Pd2NiBi (Pmma)

The starting structure is that of Pd3Bi (Pmma), with the Pd on one of its sites replaced by Ni.

Method
VASP relaxed the atoms and the lattice in PBE, with PBE PAW potentials (Ni_pv, Pd, Bi), a 520 eV cutoff, Gaussian smearing of 0.1 eV and 3×5×6 k-points along the computed cell's own vectors. The spins are collinear and spin–orbit coupling is left out, so no moment has an orbital part. An atom's moment is the part within a sphere round it, so the atoms' moments needn't add up to the cell's.

Computing times, on virtual CPUs of a shared Intel Xeon server
Method | k-points | Work | Runs | Total CPU time
PBE (VASP) | 3×5×6 | 1 cell of 16 atoms, relaxed | 8 | 2.6 h
A total includes any relaxation, mostly from another method's geometry, and further runs for band edges, spin states, other properties or references, whose cells and meshes can differ.

The PBE formation energy is against the pure elements, each relaxed by the same method, and has no fitted corrections. In a test on known compounds, such values lay typically 0.05 eV per atom from measured enthalpies, and over 0.18 in one case of ten. It doesn't show whether the crystal is stable against other compounds.

Structure
The crystal is orthorhombic, Pmma (No. 51), with a = 9.290 Å, b = 5.845 Å, c = 4.924 Å. These and the sites are of the conventional cell, and the computed one has 16 atoms.

Element | Site | Position | Spin moment in PBE (μB)
Ni | 4k | 1/4, 0.2527, 0.6549 | 0.00
Pd | 2d | 0, 1/2, 1/2 | 0.00
Pd | 2e | 1/4, 0, 0.1302 | 0.00
Pd | 4g | 0, 0.2511, 0 | 0.00
Bi | 2f | 1/4, 1/2, 0.1446 | 0.00
Bi | 2c | 0, 0, 1/2 | 0.00

Results
Net spin moment of the 16-atom cell: PBE gives 0.00 μB
Formation energy: PBE gives −0.070 eV/atom
Volume: PBE gives 16.71 Å³ per atom

In PBE the state given has no atom with a moment of 0.1 μB or more, and no gap or one of under 0.1 eV. Its spins started with sizes of 1.5 μB on Ni. The crystal was first relaxed from a start with parallel spins, and two other patterns of signs were then tried at that geometry. Both ended with much the same moments as the first. An order that wasn't tried may lie lower. The relaxation kept the symmetry of the atoms and their starting spins. Any distortions of under 0.02 Å were then averaged out.